Trigonal Mo4AlCrN6 from first principles

Mo4AlCrN6 was derived from Mo2CrN3 (R-3; itself made from MoN by substitution) by rearranging the Cr and Mo atoms into a pattern of space group R32, then replacing 50% of the Cr by Al in an ordered pattern.

How was it computed?
We optimised the atoms and lattice with plane-wave PBEsol in VASP, keeping the symmetry. For comparison we relaxed it with the machine-learned potential PET-OMat-S.

Computing times, on virtual CPUs of a shared server
Method | k-points | One run
PBEsol (VASP) | 9×9×9 | 4 min on 6 CPUs
MS2 (VASP) | 9×9×9 | 3.2 min on 16 CPUs
PET-OMat-S | n/a | under 1 s on 1 CPU
One run is the wall time to compute the 12-atom cell from scratch, at fixed geometry with those k-points, plus any analysis of its bands, orbitals and charges, which differs between methods.

The properties listed below are for a state with no moment on Cr. The density of states is a broadened average over interpolated bands, and can be 20% or more from the value at the Fermi level itself.

Where are the atoms?
The crystal is trigonal (R3). Its primitive cell in extended XYZ format, in Å:
12
Lattice="-4.8604 0 0 2.4302 -4.2092 0 2.4302 1.4031 5.4648" pbc="T T T"
N 3.16 -2.906 4.178
N -0.913 -1.396 1.407
N -1.561 0.015 4.178
N 1.614 -2.762 1.407
N 0.7 -1.325 4.178
N -3.263 -0.058 1.407
Al -2.474 -1.405 0.046
Mo -0.044 -2.808 0.057
Mo -0.044 -0.002 0.103
Mo -0.044 -2.808 2.812
Mo 2.386 -1.405 2.797
Cr -0.044 -0.002 2.846

What does the calculation predict?
Formation energy (eV/atom): PBEsol gives −0.657, PET-OMat-S gives −0.500
Volume per atom (Å³): PBEsol gives 9.32, PET-OMat-S gives 9.59
Bulk modulus (GPa): PET-OMat-S gives 311
Density of states within 0.4 eV of E_F (states/eV per atom): PBEsol gives 0.39

It has no band gap in PBEsol, and the states at the Fermi level are mainly Mo d and Cr d.

What is known of its stability?
At 0 K, PET-OMat-S finds it unstable, with imaginary vibration in a supercell of 48 atoms (down to 108i cm⁻¹).